Relaxed structures: TlBr

In TlBr, every Br atom was replaced by Cl or I. Each began in the structure of TlBr, and the atoms and the lattice relaxed within its symmetry.

TlBr (Pm-3m), unstable to distortion according to a learned potential, relaxed in PW91 (VASP):
{"group": "Pm-3m", "cell": {"a": 4.037}, "sites": [["Br", "1b", 0.5, 0.5, 0.5], ["Tl", "1a", 0, 0, 0]]}

TlBr (Pm-3m), unstable to distortion according to a learned potential, relaxed in rSCAN (VASP):
{"group": "Pm-3m", "cell": {"a": 3.992}, "sites": [["Br", "1b", 0.5, 0.5, 0.5], ["Tl", "1a", 0, 0, 0]]}

TlCl (Pm-3m), unstable to distortion according to a learned potential, relaxed in PW91 (VASP):
{"group": "Pm-3m", "cell": {"a": 3.881}, "sites": [["Cl", "1b", 0.5, 0.5, 0.5], ["Tl", "1a", 0, 0, 0]]}

TlCl (Pm-3m), unstable to distortion according to a learned potential, relaxed in rSCAN (VASP):
{"group": "Pm-3m", "cell": {"a": 3.83}, "sites": [["Cl", "1b", 0.5, 0.5, 0.5], ["Tl", "1a", 0, 0, 0]]}

TlI (Pm-3m), unstable to distortion according to a learned potential, relaxed in PW91 (VASP):
{"group": "Pm-3m", "cell": {"a": 4.27}, "sites": [["I", "1b", 0.5, 0.5, 0.5], ["Tl", "1a", 0, 0, 0]]}

TlI (Pm-3m), unstable to distortion according to a learned potential, relaxed in rSCAN (VASP):
{"group": "Pm-3m", "cell": {"a": 4.244}, "sites": [["I", "1b", 0.5, 0.5, 0.5], ["Tl", "1a", 0, 0, 0]]}

TlCl (Pm-3m), held on the lattice of TlBr, relaxed in PBEsol (Quantum ESPRESSO):
{"group": "Pm-3m", "cell": {"a": 3.908}, "sites": [["Cl", "1b", 0.5, 0.5, 0.5], ["Tl", "1a", 0, 0, 0]]}

TlCl (Pm-3m), held on the lattice of TlBr, relaxed in PW91 (VASP):
{"group": "Pm-3m", "cell": {"a": 4.037}, "sites": [["Cl", "1b", 0.5, 0.5, 0.5], ["Tl", "1a", 0, 0, 0]]}

TlCl (Pm-3m), held on the lattice of TlBr, relaxed in rSCAN (VASP):
{"group": "Pm-3m", "cell": {"a": 3.992}, "sites": [["Cl", "1b", 0.5, 0.5, 0.5], ["Tl", "1a", 0, 0, 0]]}
